Relaxed structures: MoSi2

In MoSi2, every Mo atom was replaced by Ti or Nb. Each began in the structure of MoSi2, and the atoms and the lattice relaxed within its symmetry.

TiSi2 (P6222), relaxed in PBEsol (VASP):
{"group": "P6_222", "cell": {"a": 4.684, "c": 6.546}, "sites": [["Si", "6j", 0.1628, 0.3257, 0.5], ["Ti", "3d", 0, 0.5, "1/6"]]}

NbSi2 (P6222), held on the lattice of MoSi2, relaxed in PBEsol (VASP):
{"group": "P6_222", "cell": {"a": 4.577, "c": 6.569}, "sites": [["Nb", "3d", 0, 0.5, "1/6"], ["Si", "6j", 0.1607, 0.3214, 0.5]]}
